Hexagonal MgLuScB6 from first principles

This crystal was derived from MgSc2B6 (P6/mmm) by replacing 50% of the Sc by Lu in an ordered pattern.

Method
Our DFT code relaxed the cell in r2SCAN, with our DFT code's soft PAW datasets, plane waves to 500 eV, Gaussian smearing of 0.1 eV. A copy was also relaxed with the hybrid HSE06 (our DFT code) and the machine-learned potential PET-MAD-S 1.6.

Computing times, on virtual CPUs of a shared AMD EPYC server
Method | k-points | One run
r2SCAN (our DFT code) | 7×7×9 | 40 s on 1 CPU
r2SCAN+SOC (our DFT code) | 7×7×9 | 84 s on 1 CPU
TM (VASP) | 7×7×9 | not given
HSE03 (our DFT code) | 7×7×9 | 88 s on 4 CPUs
HSE06 (our DFT code) | 7×7×9 | 86 s on 4 CPUs
PET-MAD-S 1.6 | n/a | under 1 s on 1 CPU
One run is the wall time to compute the 9-atom cell from scratch, at fixed geometry with those k-points, plus any analysis of its bands, orbitals and charges, which differs between methods.

HSE06 tends to make a metal's bands too wide and its moments too large, so a GGA is often nearer to measurement. The density of states is a broadened average over interpolated bands, and can be 20% or more from the value at the Fermi level itself.

Structure
The crystal is hexagonal (P-6m2). Its primitive cell in extended XYZ format, in Å:
9
Lattice="5.4601 0 0 -2.7301 4.7286 0 0 0 3.5841" pbc="T T T"
B 1.825 0.017 1.792
B 3.635 0.017 1.792
B 0.927 1.572 1.792
B 1.832 3.14 1.792
B 4.533 1.572 1.792
B 3.628 3.14 1.792
Mg 0 0 0
Lu 0 3.152 0
Sc 2.73 1.576 0

Stability
At 0 K, PBEsol in our DFT code finds no imaginary vibration at the zone centre. Its r2SCAN energy of mixing from MgSc2B6 and MgLu2B6 in the P6/mmm structure is +3 meV/atom.

Properties
Formation energy (eV/atom): r2SCAN gives −0.619, HSE06 gives −0.582, PET-MAD-S 1.6 gives −0.637
Volume per atom (Å³): r2SCAN gives 10.28, HSE06 gives 10.28, PET-MAD-S 1.6 gives 10.25
Bulk modulus (GPa): r2SCAN gives 176, HSE06 gives 179, PET-MAD-S 1.6 gives 146
Density of states within 0.4 eV of E_F (states/eV per atom): r2SCAN gives 0.22, HSE06 gives 0.16
Shear modulus (GPa): r2SCAN gives 175, HSE06 gives 181, PET-MAD-S 1.6 gives 138

It has no band gap in r2SCAN, and the states at the Fermi level are mainly B p and Sc d. It has none in HSE03 or HSE06 either.